Relaxed structures from a DFT study of Zn on Hf's site in HfSiO4 (I41/amd)

They can include metastable forms and reference structures, such as a clean host or a free molecule. Learned potentials proposed many of the starting structures, and made any amorphous part.

A periodic cell (Hf15O64Si16Zn, charge -2), relaxed in r2SCAN:
96
Lattice="6.5812 -6.5812 5.9708 6.5812 6.5812 5.9708 -6.5812 -6.5812 5.9708" pbc="T T T"
O -1.221 -1.646 2.661
O 1.222 -1.646 2.661
Si 0 -1.646 3.731
Hf 3.293 1.649 3.729
O 3.306 -2.861 4.143
O 3.306 -0.431 4.143
O 0 -2.868 4.801
O 0 -0.425 4.801
Hf 0 -4.944 5.219
Si 3.318 -1.646 5.24
O -4.497 -4.941 5.631
O -2.07 -4.933 5.643
O 2.072 -4.933 5.642
O 4.498 -4.941 5.63
O 2.072 1.641 5.642
O 4.498 1.649 5.63
O 2.058 -1.647 6.278
O 4.495 -1.646 6.341
Si -3.292 -4.935 6.716
Si 3.293 -4.935 6.716
Hf 0.001 -1.645 6.721
Zn 6.582 -1.643 6.717
Si 3.293 1.642 6.716
Hf 6.583 4.936 6.711
O 0 -6.146 7.139
O 0 -3.72 7.12
O 6.581 -3.733 7.092
O 6.581 0.442 7.093
O 6.581 -6.169 7.156
O 6.581 2.878 7.156
O -3.294 -6.157 7.789
O 3.294 -6.156 7.79
O -3.285 -3.73 7.802
O 3.286 -3.73 7.802
O 3.287 0.438 7.801
O 3.295 2.863 7.79
Hf -3.283 -8.228 8.214
Hf 3.283 -8.227 8.216
Si 0 -4.925 8.213
Si 6.582 -4.908 8.193
Hf 3.349 -1.647 8.19
Si 6.582 1.618 8.193
O -1.218 -8.225 8.586
O 1.219 -8.226 8.585
O -1.22 -1.646 8.619
O 1.22 -1.646 8.618
O 5.292 -1.646 8.773
O 7.87 -1.646 8.772
O -1.227 -4.904 9.271
O 1.228 -4.903 9.27
O 5.366 -4.922 9.289
O 7.796 -4.922 9.29
O 5.366 1.631 9.29
O 7.796 1.631 9.29
Si 0 -8.228 9.688
Hf 3.287 -4.932 9.703
Si 0 -1.646 9.702
Si 6.582 -1.646 9.715
Hf 3.285 1.639 9.704
Hf 9.877 1.64 9.699
O 3.277 -9.443 10.113
O 3.277 -7.012 10.114
O 3.255 -2.875 10.133
O 9.908 -2.875 10.133
O 3.256 -0.417 10.133
O 9.907 -0.418 10.133
O -0.001 -9.518 10.629
O 0 -6.941 10.635
O -0.001 -2.866 10.784
O 6.582 -2.865 10.818
O 0 -0.427 10.785
O 6.582 -0.428 10.818
Hf 0.002 -11.46 11.214
Si 3.264 -8.228 11.21
Hf 0.003 -4.996 11.216
Hf 6.581 -4.929 11.189
Si 3.279 -1.646 11.19
Si 9.884 -1.646 11.19
O 2.084 -4.932 11.602
O 4.51 -4.941 11.614
O 4.524 -8.228 12.248
O 2.088 -8.228 12.31
O 2.075 -1.646 12.284
O 4.5 -1.646 12.263
O 8.664 -1.646 12.264
O 11.089 -1.647 12.285
Si 3.289 -4.939 12.688
Hf 6.581 -1.647 12.687
O 6.582 -6.153 13.089
O 6.582 -3.728 13.111
O 3.295 -6.145 13.772
O 3.287 -3.717 13.761
Hf 3.231 -8.228 14.159
Si 6.581 -4.949 14.184
O 5.353 -4.973 15.241
O 7.81 -4.973 15.241

A periodic cell (Hf15O64Si16Zn), relaxed in r2SCAN:
96
Lattice="6.5812 -6.5812 5.9708 6.5812 6.5812 5.9708 -6.5812 -6.5812 5.9708" pbc="T T T"
O -1.204 -1.679 2.649
O 1.228 -1.653 2.694
Si -0.013 -1.657 3.745
Hf 3.289 1.627 3.746
O 3.31 -2.849 4.141
O 3.274 -0.429 4.156
O -0.062 -2.857 4.847
O -0.067 -0.45 4.834
Hf -0.007 -4.952 5.22
Si 3.287 -1.645 5.243
O -4.499 -4.914 5.644
O -2.074 -4.914 5.65
O 2.064 -4.881 5.63
O 4.496 -4.929 5.624
O 2.08 1.64 5.649
O 4.514 1.626 5.633
O 2.028 -1.661 6.286
O 4.461 -1.613 6.34
Si -3.291 -4.911 6.731
Si 3.287 -4.908 6.704
Hf 0.023 -1.657 6.718
Si 3.304 1.635 6.722
Hf 6.619 4.944 6.739
Zn 6.363 -1.733 6.952
O 0.045 -6.154 7.124
O 6.601 -3.745 7.098
O 6.542 0.444 7.059
O 6.598 2.869 7.141
O 6.587 -6.174 7.165
O -0.054 -3.719 7.163
O -3.279 -6.138 7.806
O 3.285 -6.14 7.752
O -3.309 -3.705 7.832
O 3.296 -3.705 7.801
O 3.279 0.432 7.812
O 3.326 2.86 7.787
Hf -3.274 -8.213 8.234
Hf 3.33 -8.219 8.153
Si 0.014 -4.955 8.222
Si 6.596 -4.918 8.206
Hf 3.329 -1.629 8.224
Si 6.569 1.605 8.189
O 1.258 -8.335 8.528
O 1.234 -1.654 8.615
O -1.187 -1.643 8.614
O -1.176 -8.097 8.676
O 7.881 -1.662 8.67
O 5.319 -1.651 8.777
O -1.172 -5.053 9.344
O 1.237 -4.908 9.288
O 5.378 -4.905 9.294
O 7.802 -4.948 9.309
O 5.36 1.628 9.291
O 7.784 1.635 9.285
Si 0.086 -8.398 9.635
Hf 3.311 -4.883 9.683
Si 6.629 -1.653 9.708
Si 0.034 -1.649 9.707
Hf 3.275 1.642 9.708
Hf 9.871 1.664 9.701
O 3.353 -6.962 10.002
O 3.199 -9.417 10.093
O 3.277 -2.848 10.146
O 9.959 -2.871 10.155
O 3.273 -0.409 10.15
O 9.924 -0.422 10.152
O -0.076 -9.603 10.616
O 0.59 -7.134 10.714
O 0.014 -2.871 10.786
O 6.638 -2.865 10.809
O 0.025 -0.451 10.799
O 6.637 -0.435 10.797
Si 3.125 -8.135 11.061
Hf -0.005 -11.524 11.219
Hf 6.579 -4.936 11.198
Si 3.309 -1.63 11.218
Si 9.923 -1.644 11.217
Hf 0.032 -4.896 11.252
O 4.514 -4.951 11.62
O 2.096 -4.918 11.607
O 1.531 -7.816 11.682
O 4.088 -8.213 12.337
O 2.101 -1.642 12.312
O 4.533 -1.637 12.294
O 8.692 -1.648 12.255
O 11.131 -1.641 12.289
Si 3.299 -4.939 12.702
Hf 6.611 -1.65 12.664
O 6.575 -6.177 13.084
O 6.549 -3.735 13.123
O 3.231 -6.158 13.782
O 3.319 -3.714 13.777
Si 6.569 -4.974 14.184
Hf 3.319 -8.213 14.32
O 5.337 -5.039 15.234
O 7.801 -4.991 15.241

A periodic cell (Hf15O64Si16Zn, charge +2, atomic moments summing to 1.8 μB), relaxed in r2SCAN:
96
Lattice="6.5812 -6.5812 5.9708 6.5812 6.5812 5.9708 -6.5812 -6.5812 5.9708" pbc="T T T"
O -1.21 -1.69 2.641
O 1.211 -1.689 2.641
Si 0.001 -1.632 3.727
Hf 3.271 1.647 3.748
O 3.299 -2.869 4.152
O 3.31 -0.437 4.159
O 0.001 -2.97 4.644
O 0.001 -0.457 4.825
Si 3.289 -1.657 5.241
Hf -0.001 -4.973 5.326
O -4.506 -4.964 5.643
O 4.506 -4.963 5.644
O 2.097 1.649 5.647
O -2.073 -4.949 5.664
O 2.072 -4.949 5.664
O 4.557 1.645 5.654
O 6.58 -0.213 5.995
O 2.038 -1.67 6.282
O 4.47 -1.653 6.352
Si -3.298 -4.945 6.733
Si 3.297 -4.945 6.734
Hf 0.001 -1.602 6.73
Si 3.318 1.647 6.723
Hf 6.581 5.005 6.701
Zn 6.584 -1.991 6.935
O 6.581 -3.856 7.138
O 0.001 -3.696 7.099
O 6.582 2.804 7.1
O 6.581 -6.214 7.186
O -0.001 -6.136 7.177
O -3.295 -6.155 7.819
O 3.295 -6.156 7.818
O -3.313 -3.729 7.809
O 3.311 -3.727 7.808
O 3.287 0.436 7.804
O 3.311 2.869 7.796
Hf -3.294 -8.228 8.219
Hf 3.295 -8.228 8.218
Si 0 -4.883 8.203
Hf 3.305 -1.642 8.19
Si 6.581 -4.999 8.258
Si 6.58 2.191 8.544
O -1.218 -8.229 8.64
O 1.218 -8.227 8.641
O -1.216 -1.596 8.613
O 1.216 -1.595 8.614
O 5.345 -1.585 8.716
O 7.821 -1.589 8.719
O 5.369 -4.97 9.332
O 7.793 -4.97 9.331
O -1.212 -4.84 9.281
O 1.211 -4.842 9.282
O 5.33 1.631 9.289
O 7.83 1.628 9.287
Si 0 -8.366 9.674
Hf 3.31 -4.935 9.716
Si 6.582 -1.62 9.749
Si -0.001 -1.545 9.677
Hf 3.245 1.646 9.712
Hf 9.917 1.647 9.713
O 3.283 -9.45 10.121
O 3.275 -7.018 10.13
O 3.283 -2.869 10.123
O 9.881 -2.87 10.123
O 3.298 -0.429 10.124
O 9.864 -0.43 10.125
O -0.006 -6.865 10.592
O 0.001 -9.47 10.78
O 6.58 -2.854 10.811
O 0 -2.752 10.775
O -0.001 -0.374 10.793
O 6.581 -0.418 10.845
Hf -0.001 -4.71 11.079
Hf 0 -11.486 11.227
Si 3.295 -8.239 11.211
Hf 6.581 -4.925 11.221
Si 3.296 -1.655 11.198
Si 9.867 -1.657 11.198
O 2.023 -4.937 11.624
O 4.482 -4.93 11.617
O 4.546 -8.252 12.252
O 2.114 -8.234 12.322
O 2.069 -1.641 12.268
O 4.507 -1.642 12.286
O 8.655 -1.643 12.285
O 11.093 -1.641 12.268
Si 3.262 -4.934 12.694
Hf 6.581 -1.654 12.695
O 6.58 -6.129 13.097
O 6.581 -3.706 13.117
O 3.293 -6.145 13.776
O 3.267 -3.713 13.768
Hf 3.278 -8.225 14.162
Si 6.581 -4.926 14.187
O 5.365 -4.928 15.26
O 7.796 -4.928 15.26

A periodic cell (Hf15O64Si16Zn, charge -1, atomic moments summing to 0.9 μB), relaxed in r2SCAN:
96
Lattice="6.5812 -6.5812 5.9708 6.5812 6.5812 5.9708 -6.5812 -6.5812 5.9708" pbc="T T T"
O -1.221 -1.646 2.659
O 1.221 -1.646 2.66
Si 0 -1.644 3.731
Hf 3.292 1.649 3.726
O 3.307 -2.859 4.144
O 3.305 -0.428 4.145
O 0 -2.865 4.803
O 0 -0.422 4.801
Hf 0 -4.94 5.221
Si 3.317 -1.644 5.238
O -4.5 -4.939 5.635
O -2.07 -4.932 5.642
O 2.072 -4.931 5.641
O 4.501 -4.938 5.634
O 2.073 1.645 5.639
O 4.501 1.651 5.634
O 2.062 -1.644 6.281
O 4.499 -1.641 6.339
Si -3.29 -4.934 6.717
Si 3.292 -4.934 6.716
Hf 0.001 -1.642 6.719
Zn 6.58 -1.644 6.709
Si 3.291 1.647 6.716
Hf 6.584 4.938 6.711
O 0 -6.145 7.14
O 0 -3.716 7.121
O 6.583 -3.726 7.094
O 6.583 0.434 7.1
O 6.581 2.871 7.148
O 6.581 -6.163 7.152
O -3.292 -6.155 7.791
O 3.294 -6.153 7.792
O -3.285 -3.723 7.798
O 3.286 -3.725 7.799
O 3.286 0.438 7.799
O 3.293 2.866 7.791
Hf -3.286 -8.225 8.21
Hf 3.284 -8.225 8.212
Si 0.001 -4.923 8.211
Si 6.582 -4.908 8.194
Hf 3.333 -1.642 8.194
Si 6.582 1.62 8.196
O -1.219 -8.222 8.591
O 1.22 -8.222 8.59
O -1.218 -1.643 8.618
O 1.218 -1.643 8.616
O 5.29 -1.649 8.774
O 7.873 -1.648 8.773
O -1.227 -4.901 9.273
O 1.228 -4.9 9.272
O 5.366 -4.919 9.288
O 7.797 -4.92 9.289
O 5.365 1.635 9.288
O 7.798 1.636 9.289
Si 0.001 -8.224 9.687
Hf 3.287 -4.931 9.703
Si 0.001 -1.643 9.701
Si 6.582 -1.643 9.717
Hf 3.285 1.642 9.703
Hf 9.877 1.643 9.702
O 3.277 -9.441 10.115
O 3.279 -7.009 10.116
O 3.257 -2.871 10.132
O 9.908 -2.87 10.131
O 3.257 -0.416 10.131
O 9.908 -0.416 10.13
O -0.001 -9.514 10.633
O -0.001 -6.936 10.638
O 0 -2.862 10.784
O 6.582 -2.863 10.814
O 0 -0.426 10.786
O 6.582 -0.423 10.814
Hf 0.001 -11.471 11.21
Si 3.266 -8.225 11.208
Hf 0.004 -4.976 11.208
Hf 6.581 -4.93 11.193
Si 3.281 -1.642 11.191
Si 9.884 -1.642 11.192
O 2.081 -4.931 11.606
O 4.511 -4.936 11.612
O 2.081 -8.222 12.307
O 4.52 -8.225 12.252
O 2.075 -1.644 12.284
O 4.504 -1.644 12.262
O 8.662 -1.644 12.262
O 11.09 -1.644 12.284
Si 3.292 -4.934 12.688
Hf 6.583 -1.642 12.689
O 6.582 -6.15 13.089
O 6.582 -3.721 13.112
O 3.297 -6.144 13.769
O 3.29 -3.714 13.763
Hf 3.249 -8.224 14.162
Si 6.583 -4.944 14.182
O 5.355 -4.968 15.242
O 7.809 -4.969 15.242

A periodic cell (Hf15O64Si16Zn, charge +1, atomic moments summing to 0.9 μB), relaxed in r2SCAN:
96
Lattice="6.5812 -6.5812 5.9708 6.5812 6.5812 5.9708 -6.5812 -6.5812 5.9708" pbc="T T T"
O -1.226 -1.505 2.601
O 1.225 -1.505 2.6
Si 0 -1.584 3.644
Hf 3.283 1.647 3.744
O 0 -3.161 4.117
O 3.246 -2.861 4.131
O 3.311 -0.428 4.167
O -0.001 -0.58 4.887
Si 3.257 -1.661 5.239
Hf 0 -5.094 5.308
O -4.492 -4.939 5.645
O 4.492 -4.937 5.647
O -2.057 -4.936 5.662
O 2.056 -4.938 5.662
O 2.099 1.649 5.65
O 4.565 1.644 5.667
O 6.632 -0.205 6.016
O 1.991 -1.708 6.266
O 4.434 -1.665 6.345
Si -3.287 -4.929 6.731
Si 3.286 -4.931 6.731
Si 3.32 1.641 6.73
Hf 6.58 5.031 6.692
Hf 0.002 -1.56 6.838
Zn 6.553 -1.971 6.944
O 0.002 -3.687 7.033
O 6.582 -6.166 7.134
O -0.003 -6.134 7.188
O 6.585 -3.833 7.152
O 6.582 2.872 7.218
O -3.264 -6.143 7.815
O 3.264 -6.147 7.814
O -3.311 -3.724 7.82
O 3.304 -3.728 7.823
O 3.249 0.422 7.795
O 3.332 2.864 7.8
Hf -3.293 -8.222 8.212
Hf 3.292 -8.222 8.207
Si 6.582 -4.989 8.25
Si -0.001 -4.848 8.187
Hf 3.346 -1.643 8.207
O -1.217 -8.224 8.645
O -1.219 -1.601 8.646
O 1.216 -1.601 8.646
O 1.218 -8.221 8.65
O 5.327 -1.641 8.727
O 7.832 -1.64 8.723
Si 6.581 2.308 8.718
O 5.376 -5.005 9.338
O 7.788 -5.006 9.338
O -1.206 -4.801 9.278
O 1.202 -4.809 9.281
O 5.332 1.478 9.265
O 7.83 1.477 9.263
Si -0.001 -8.34 9.688
Hf 3.299 -4.931 9.711
Si 6.582 -1.666 9.724
Si -0.002 -1.544 9.709
Hf 3.278 1.626 9.711
Hf 9.884 1.628 9.715
O 3.338 -9.44 10.1
O 3.273 -7.007 10.138
O 3.283 -2.875 10.139
O 9.879 -2.877 10.14
O 3.283 -0.428 10.137
O 9.878 -0.429 10.136
O -0.027 -6.842 10.594
O 0 -9.444 10.795
O 6.582 -2.895 10.808
O 0 -2.748 10.808
O -0.002 -0.356 10.794
O 6.581 -0.491 10.873
Hf 0.001 -4.704 11.126
Hf 0 -11.462 11.238
Si 3.332 -8.241 11.206
Hf 6.583 -4.932 11.222
Si 9.867 -1.651 11.201
Si 3.295 -1.649 11.201
O 2.025 -4.925 11.629
O 4.487 -4.93 11.621
O 4.591 -8.29 12.237
O 2.146 -8.248 12.309
O 8.655 -1.65 12.293
O 2.074 -1.641 12.272
O 4.507 -1.65 12.294
O 11.089 -1.644 12.271
Si 3.263 -4.938 12.699
Hf 6.581 -1.672 12.708
O 6.581 -6.108 13.12
O 6.582 -3.703 13.12
O 3.326 -6.16 13.761
O 3.249 -3.718 13.772
Hf 3.232 -8.223 14.184
Si 6.581 -4.901 14.213
O 5.358 -4.903 15.269
O 7.803 -4.903 15.27

A periodic cell (Hf41O168Si42Zn, charge -2), relaxed in r2SCAN:
252
Lattice="-13.1625 0 5.9708 -6.5812 -13.1625 0 3.2906 3.2906 14.927" pbc="T T T"
O -4.492 -8.226 0.373
Si -3.288 -4.934 0.747
O -6.582 -10.314 1.12
O -6.581 -12.748 1.189
O -9.87 -12.74 1.823
O -3.276 -6.137 1.838
O -3.292 -3.713 1.824
Si -6.582 -11.485 2.224
Si -6.581 -4.966 2.225
Hf -3.291 -1.645 2.241
O -5.362 -1.64 2.656
O -1.218 -1.649 2.656
O -7.872 -8.227 2.8
O -5.293 -8.226 2.799
O -11.95 -11.531 3.32
O -7.794 -11.504 3.325
O -7.794 -4.948 3.325
O -5.369 -4.948 3.325
Hf -9.868 -11.506 3.729
Si -6.583 -8.226 3.743
Hf -9.867 -4.948 3.731
Hf -3.296 -4.946 3.731
Si -6.581 -1.647 3.731
O -9.872 -2.865 4.145
O -3.29 -2.863 4.147
O -3.288 -0.427 4.146
O -9.913 -9.459 4.17
O -9.912 -6.996 4.169
O -3.254 -6.994 4.17
O -13.151 -9.444 4.807
O -13.151 -7.006 4.807
O -6.581 -2.862 4.811
O -6.583 -0.431 4.813
O 0 -0.428 4.813
O -6.583 -9.441 4.853
O -6.583 -7.012 4.852
Hf -13.163 -11.513 5.22
Hf -6.583 -11.501 5.22
Si -9.889 -8.227 5.225
Hf -6.58 -4.951 5.22
Hf -13.162 -4.93 5.224
Si -9.871 -1.647 5.223
Si -3.289 -1.645 5.223
O -17.655 -11.53 5.627
O -15.23 -11.518 5.641
O -11.093 -11.529 5.643
O -8.656 -11.521 5.642
O -11.092 -4.922 5.644
O -8.656 -4.931 5.643
O -4.505 -4.93 5.643
O -2.068 -4.925 5.645
O -15.222 -8.226 6.275
O -11.098 -8.226 6.319
O -8.672 -8.227 6.309
O -4.499 -8.227 6.31
O -11.084 -1.648 6.305
O -8.654 -1.647 6.303
O -4.506 -1.644 6.303
O -2.073 -1.645 6.303
Si -16.451 -11.518 6.717
Si -9.874 -11.52 6.717
Hf -13.184 -8.223 6.719
Hf -6.586 -8.225 6.711
Si -9.873 -4.933 6.719
Si -3.288 -4.933 6.72
Hf -13.163 -1.621 6.712
Hf -6.581 -1.649 6.713
O -13.161 -10.304 7.13
O -6.584 -10.302 7.143
O -6.586 -6.151 7.14
O -13.16 -6.145 7.131
O -13.162 -3.71 7.131
O -6.585 -3.716 7.131
O -6.582 0.425 7.132
O 0.001 0.425 7.134
O -16.44 -10.315 7.808
O -9.875 -10.305 7.799
O -3.288 -6.152 7.796
O -9.876 -6.148 7.8
O -9.87 -3.718 7.801
O -3.289 -3.715 7.796
O -9.872 0.423 7.794
O -3.291 0.427 7.796
Si -13.164 -11.518 8.209
Hf -16.521 -8.225 8.189
Hf -9.882 -8.227 8.205
Hf -3.294 -8.225 8.21
Si -13.162 -4.927 8.209
Si -6.583 -4.932 8.211
Hf -9.874 -1.643 8.211
Hf -3.29 -1.647 8.213
Si -0.001 1.641 8.213
O -14.39 -8.226 8.611
O -11.952 -8.226 8.632
O -7.807 -8.226 8.624
O -5.369 -8.228 8.624
O -11.942 -1.649 8.628
O -7.799 -1.646 8.621
O -5.367 -1.644 8.621
O -1.212 -1.644 8.621
O -18.532 -11.504 9.296
O -14.377 -11.524 9.292
O -11.946 -11.517 9.288
O -14.374 -4.925 9.293
O -11.944 -4.932 9.289
O -7.8 -4.931 9.29
O -5.364 -4.931 9.281
O -1.218 1.639 9.291
O 1.216 1.642 9.292
Hf -16.46 -11.504 9.701
Si -13.183 -8.226 9.696
Si -6.588 -8.228 9.7
Hf -9.866 -4.936 9.707
Hf -3.287 -4.937 9.71
Si -13.162 -1.642 9.702
Si -6.583 -1.645 9.701
Si 0.004 -1.644 9.702
Hf -3.291 1.643 9.704
O -16.418 -9.457 10.14
O -9.874 -9.445 10.117
O -9.874 -7.01 10.118
O -3.29 -7.021 10.11
O -9.87 -2.861 10.119
O -3.289 -2.85 10.11
O -9.87 -0.427 10.115
O -3.291 -0.426 10.105
O -13.171 -9.442 10.781
O -6.595 -9.448 10.775
O -13.17 -7.011 10.78
O -6.588 -7.011 10.777
O -13.159 -2.859 10.782
O -6.586 -2.861 10.778
O -6.59 -0.426 10.776
O 0.011 -0.425 10.776
Si -16.446 -8.226 11.195
Si -9.872 -8.229 11.195
Si -3.291 -8.236 11.196
Hf -13.163 -4.936 11.193
Hf -6.563 -4.937 11.201
Si -9.868 -1.642 11.196
Si -3.29 -1.637 11.198
Hf -6.585 1.644 11.195
Hf -0.001 1.646 11.199
O -17.671 -11.524 11.612
O -15.235 -11.527 11.614
O -11.086 -4.937 11.607
O -8.654 -4.938 11.609
O -4.502 -4.935 11.569
O -2.072 -4.935 11.567
O -4.509 1.638 11.609
O -2.078 1.637 11.61
O 2.076 1.655 11.61
O -4.523 -8.264 12.25
O -15.234 -8.227 12.286
O -11.091 -8.23 12.271
O -8.656 -8.229 12.274
O -11.086 -1.643 12.273
O -8.653 -1.644 12.276
O -4.521 -1.61 12.252
O -2.059 -1.608 12.252
Hf -13.166 -8.225 12.687
Hf -6.57 -8.22 12.688
Si -9.869 -4.939 12.69
Si -3.286 -4.936 12.677
Hf -6.568 -1.652 12.69
Hf -0.01 -1.653 12.691
Hf -13.161 -1.643 12.685
Si -9.873 1.641 12.688
Si -3.293 1.626 12.695
O -13.163 -10.3 13.101
O -6.591 -10.302 13.098
O -13.153 -6.151 13.098
O -6.568 -6.148 13.095
O -13.151 -3.718 13.099
O -6.569 -3.724 13.096
O -6.589 0.431 13.098
O 0.008 0.431 13.098
O -3.288 -6.225 13.62
O -3.288 -3.648 13.623
O -16.453 -10.305 13.766
O -9.875 -10.307 13.762
O -9.878 -6.159 13.763
O -9.877 -3.718 13.763
O -9.873 0.426 13.769
O -3.293 0.418 13.779
Hf -9.87 -8.234 14.181
Hf -3.291 -8.157 14.201
Si -13.15 -4.935 14.18
Si -6.55 -4.936 14.197
Hf -3.289 -1.714 14.202
Hf -9.869 -1.649 14.181
Si -6.584 1.644 14.18
Si -0.001 1.645 14.179
O -14.377 -8.228 14.594
O -11.946 -8.229 14.59
O -7.804 -8.228 14.596
O -5.379 -8.239 14.582
O -11.944 -1.645 14.591
O -7.803 -1.645 14.597
O -5.379 -1.632 14.583
O -1.201 -1.632 14.583
O -14.373 -4.935 15.246
O -7.814 -4.937 15.231
O -11.937 -4.937 15.26
O -5.38 -4.936 15.302
O -7.801 1.645 15.258
O -5.369 1.645 15.26
O -1.216 1.646 15.259
O 1.214 1.645 15.26
Si -13.16 -8.228 15.673
Si -6.583 -8.228 15.673
Hf -9.851 -4.94 15.682
Zn -3.289 -4.932 15.68
Si -6.582 -1.643 15.674
Hf -9.874 1.648 15.676
Hf -3.291 1.621 15.669
O -3.29 -2.847 16.048
O -9.875 -9.451 16.084
O -16.453 -9.447 16.075
O -9.875 -7.019 16.086
O -9.874 -2.857 16.086
O -9.874 -0.427 16.089
O -3.29 -0.414 16.116
O -13.153 -9.448 16.747
O -13.156 -7.011 16.748
O -13.155 -2.861 16.748
O -6.582 -0.422 16.75
O -6.597 -7.025 16.764
O -6.595 -2.847 16.765
Hf -6.516 -4.936 17.146
Si -9.875 -8.236 17.165
Hf -13.168 -4.937 17.17
Si -9.874 -1.643 17.169
Hf -6.58 1.645 17.169
O -11.083 -4.936 17.582
O -8.647 -4.936 17.567
O -4.509 1.648 17.582
O -8.656 1.652 17.581
O -15.222 -8.264 18.221
O -11.092 -8.23 18.245
O -11.091 -1.644 18.246
O -8.658 -1.634 18.248
Hf -13.174 -8.221 18.66
Si -9.856 -4.934 18.653
Si -9.872 1.665 18.666
O -13.173 -6.149 19.066
O -13.173 -3.724 19.066
O -6.574 2.858 19.07
O -9.873 0.436 19.735
O -9.871 2.873 19.751
Si -13.192 -4.936 20.166
O -11.939 -1.644 20.568
